Relaxed structures: ZrSSe

In ZrSSe, one S atom in 12 was replaced by P or Br. All runs used one cell of 36 atoms, in which the atoms and the lattice relaxed.

P substituting for S in ZrSSe (C2/m), 1 in 12, relaxed in PBE+D3(BJ):
36
Lattice="5.5202 3.2767 5.8561 5.5202 -3.2767 -5.8561 -5.5202 9.4872 -5.8503" pbc="T T T"
Zr 1.849 3.037 -8.75
Zr 0 6.285 -8.786
S 3.681 2.008 -7.326
S -3.669 8.387 -7.331
S 0 8.394 -7.323
S 3.669 8.387 -7.331
Se 1.846 5.19 -7.169
Se 1.853 1.039 -4.534
Se 5.52 1.031 -4.538
Se -1.842 7.389 -4.54
Se 1.842 7.389 -4.54
Se 5.52 7.411 -4.525
S 0 4.192 -4.357
S 3.676 4.206 -4.36
Zr -1.809 9.586 -2.974
Zr 1.809 9.586 -2.974
Zr 3.682 -0.082 -2.915
Zr 7.359 -0.082 -2.915
Zr 1.836 3.166 -2.922
Zr 5.52 3.192 -2.946
Zr 0 6.308 -2.909
Zr 3.671 6.314 -2.894
S 1.839 5.284 -1.47
S 5.52 5.278 -1.473
Se 0 2.076 -1.302
Se 3.698 2.069 -1.301
Se 7.343 2.069 -1.301
Se 0 8.457 -1.32
Se 3.674 8.467 -1.313
Se 3.668 4.316 1.322
P 5.52 1.117 1.402
S 1.825 1.109 1.475
S 9.215 1.109 1.475
S 1.844 7.483 1.496
Zr 5.52 3.158 2.932
Zr 3.684 6.443 2.934

Br substituting for S in ZrSSe (C2/m), 1 in 12, relaxed in PBE+D3(BJ):
36
Lattice="5.5225 3.259 5.9536 5.5225 -3.259 -5.9536 -5.5225 9.493 -5.9797" pbc="T T T"
Zr 0 6.308 -8.998
Zr 1.823 3.023 -8.948
S 3.675 2.024 -7.493
S -3.703 8.398 -7.521
S 0 8.396 -7.513
S 3.703 8.398 -7.521
Se 1.801 5.176 -7.298
Se 1.826 1.029 -4.595
Se 5.523 1.026 -4.607
Se -1.844 7.43 -4.593
Se 1.844 7.43 -4.593
Se 5.523 7.398 -4.626
S 0 4.233 -4.453
S 3.688 4.204 -4.469
Zr 3.677 -0.069 -2.967
Zr 7.368 -0.069 -2.967
Zr 1.853 3.217 -3.032
Zr 5.523 3.163 -3.005
Zr 0 6.311 -2.963
Zr 3.699 6.282 -2.995
Zr -1.94 9.493 -2.911
Zr 1.94 9.493 -2.911
S 1.847 5.283 -1.54
S 5.523 5.28 -1.541
Se 3.668 2.097 -1.382
Se 7.377 2.097 -1.382
Se 0 8.477 -1.366
Se 0 2.135 -1.346
Se 3.721 8.435 -1.344
Br 5.523 1.077 1.348
Se 3.696 4.288 1.359
S 1.857 1.075 1.533
S 9.188 1.075 1.533
S 1.835 7.463 1.485
Zr 3.67 6.476 2.921
Zr 5.523 3.323 3.066
